Relaxed structures: SnCl3Br

In SnCl3Br, every Cl atom was replaced by H, F or I. Each began in the structure of SnCl3Br, and the atoms and the lattice relaxed within its symmetry.

SnCl3Br (Pmn21), relaxed in r2SCAN+D3(BJ) (VASP):
{"group": "Pmn2_1", "cell": {"a": 7.738, "b": 6.685, "c": 6.296}, "sites": [["Br", "2a", 0, 0.173, 0.8726], ["Cl", "2a", 0, 0.8142, 0.3668], ["Cl", "4b", 0.2405, 0.6646, 0.877], ["Sn", "2a", 0, 0.8299, 0.0014]]}

SnCl3Br (Pmn21), relaxed in rev-vdW-DF2 (VASP):
{"group": "Pmn2_1", "cell": {"a": 7.714, "b": 6.672, "c": 6.307}, "sites": [["Br", "2a", 0, 0.179, 0.8716], ["Cl", "2a", 0, 0.8137, 0.3698], ["Cl", "4b", 0.2431, 0.6642, 0.8758], ["Sn", "2a", 0, 0.8322, 0.0019]]}

SnH3Br (Pmn21), relaxed in r2SCAN+D3(BJ) (VASP):
{"group": "Pmn2_1", "cell": {"a": 6.633, "b": 6.03, "c": 4.737}, "sites": [["Br", "2a", 0, 0.1244, 0.8839], ["H", "2a", 0, 0.7096, 0.3722], ["H", "4b", 0.2158, 0.6248, 0.8621], ["Sn", "2a", 0, 0.7173, 0.0146]]}

SnH3Br (Pmn21), relaxed in rev-vdW-DF2 (VASP):
{"group": "Pmn2_1", "cell": {"a": 6.659, "b": 6.07, "c": 4.771}, "sites": [["Br", "2a", 0, 0.128, 0.8829], ["H", "2a", 0, 0.7133, 0.3732], ["H", "4b", 0.2172, 0.6284, 0.862], ["Sn", "2a", 0, 0.7204, 0.0149]]}

SnF3Br (Pmmn), relaxed in r2SCAN+D3(BJ) (VASP) (doubtful):
{"group": "Pmmn", "origin": 2, "cell": {"a": 4.137, "b": 6.335, "c": 7.404}, "sites": [["Br", "2a", 0.25, 0.25, 0.9211], ["F", "2b", 0.25, 0.75, 0.7314], ["F", "4e", 0.25, 0.5133, 0.3715], ["Sn", "2a", 0.25, 0.25, 0.2493]]}

SnF3Br (Pmmn), relaxed in rev-vdW-DF2 (VASP):
{"group": "Pmmn", "origin": 2, "cell": {"a": 4.19, "b": 6.423, "c": 7.509}, "sites": [["Br", "2a", 0.25, 0.25, 0.9185], ["F", "2b", 0.25, 0.75, 0.7376], ["F", "4e", 0.25, 0.5103, 0.3692], ["Sn", "2a", 0.25, 0.25, 0.2447]]}

SnI3Br (Pmn21), relaxed in rev-vdW-DF2 (VASP):
{"group": "Pmn2_1", "cell": {"a": 8.703, "b": 7.088, "c": 7.058}, "sites": [["Br", "2a", 0, 0.1813, 0.8888], ["I", "2a", 0, 0.8105, 0.3829], ["I", "4b", 0.2495, 0.3312, 0.361], ["Sn", "2a", 0, 0.8461, 0.0012]]}
